Relaxed structures: H2CoO2

Sheets with different numbers of (0001) layers were taken from layered H2CoO2, stacked as in the bulk. Each sheet stands free in vacuum, and its atoms and in-plane lattice relaxed.

A sheet of H2CoO2 (P-3m1), 1 layer, spin-polarized, relaxed in rev-vdW-DF2 (VASP):
5
Lattice="3.0745 0 0 -1.5373 2.6626 0 0 0 17.0903" pbc="T T F"
H 1.537 0.888 6.493
O 1.537 0.888 7.467
Co 0 0 8.545
O 0 1.775 9.624
H 0 1.775 10.597

A sheet of H2CoO2 (P-3m1), 2 layers, spin-polarized, relaxed in rev-vdW-DF2 (VASP):
10
Lattice="3.0946 0 0 -1.5473 2.68 0 0 0 21.6733" pbc="T T F"
H 1.547 0.893 6.471
O 1.547 0.893 7.445
Co 0 0 8.512
O 0 1.787 9.593
H 0 1.787 10.572
H 1.547 0.893 11.102
O 1.547 0.893 12.08
Co 0 0 13.161
O 0 1.787 14.228
H 0 1.787 15.202

A sheet of H2CoO2 (P-3m1), 3 layers, spin-polarized, relaxed in rev-vdW-DF2 (VASP):
15
Lattice="3.1022 0 0 -1.5511 2.6866 0 0 0 26.2562" pbc="T T F"
H 1.551 0.896 6.461
O 1.551 0.896 7.435
Co 0 0 8.499
O 0 1.791 9.576
H 0 1.791 10.554
H 1.551 0.896 11.075
O 1.551 0.896 12.054
Co 0 0 13.128
O 0 1.791 14.202
H 0 1.791 15.181
H 1.551 0.896 15.702
O 1.551 0.896 16.681
Co 0 0 17.758
O 0 1.791 18.821
H 0 1.791 19.795
